Relaxed structures: CaAgZn

Biaxial strain was applied to CaAgZn in the (001) plane. Positive strain is tensile. Indices refer to the conventional cell of the ordered crystal (C2/m). The atoms and the rest of the lattice relaxed, so that the only stress is the imposed one.

CaAgZn (C2/m), -1.5% biaxial strain in the (001) plane, relaxed in PBEsol (GPAW):
{"group": "C2/m", "cell": {"a": 10.397, "b": 4.484, "c": 7.219, "beta": 131.89}, "sites": [["Ag", "4i", 0.1687, 0, 0.7327], ["Ca", "4i", 0.0528, 0.5, 0.3054], ["Zn", "4i", 0.1585, 0, 0.101]]}

CaAgZn (C2/m), -0.75% biaxial strain in the (001) plane, relaxed in PBEsol (GPAW):
{"group": "C2/m", "cell": {"a": 10.476, "b": 4.518, "c": 7.214, "beta": 132.39}, "sites": [["Ag", "4i", 0.17, 0, 0.7342], ["Ca", "4i", 0.0524, 0.5, 0.3054], ["Zn", "4i", 0.1581, 0, 0.1008]]}

CaAgZn (C2/m), +0.75% biaxial strain in the (001) plane, relaxed in PBEsol (GPAW):
{"group": "C2/m", "cell": {"a": 10.515, "b": 4.586, "c": 7.207, "beta": 132.62}, "sites": [["Ag", "4i", 0.1722, 0, 0.6082], ["Ca", "4i", 0.0517, 0.5, 0.798], ["Zn", "4i", 0.1573, 0, 0.2148]]}

CaAgZn (C2/m), +1.5% biaxial strain in the (001) plane, relaxed in PBEsol (GPAW):
{"group": "C2/m", "cell": {"a": 10.44, "b": 4.62, "c": 7.212, "beta": 132.19}, "sites": [["Ag", "4i", 0.1732, 0, 0.6091], ["Ca", "4i", 0.0516, 0.5, 0.7976], ["Zn", "4i", 0.1568, 0, 0.2147]]}

CaAgZn (C2/m), +1.5% biaxial strain in the (001) plane, other dimensions held, relaxed in PBEsol (GPAW):
{"group": "C2/m", "cell": {"a": 10.596, "b": 4.62, "c": 7.257, "beta": 132.59}, "sites": [["Ag", "4i", 0.1722, 0, 0.6086], ["Ca", "4i", 0.0508, 0.5, 0.7972], ["Zn", "4i", 0.1578, 0, 0.2156]]}
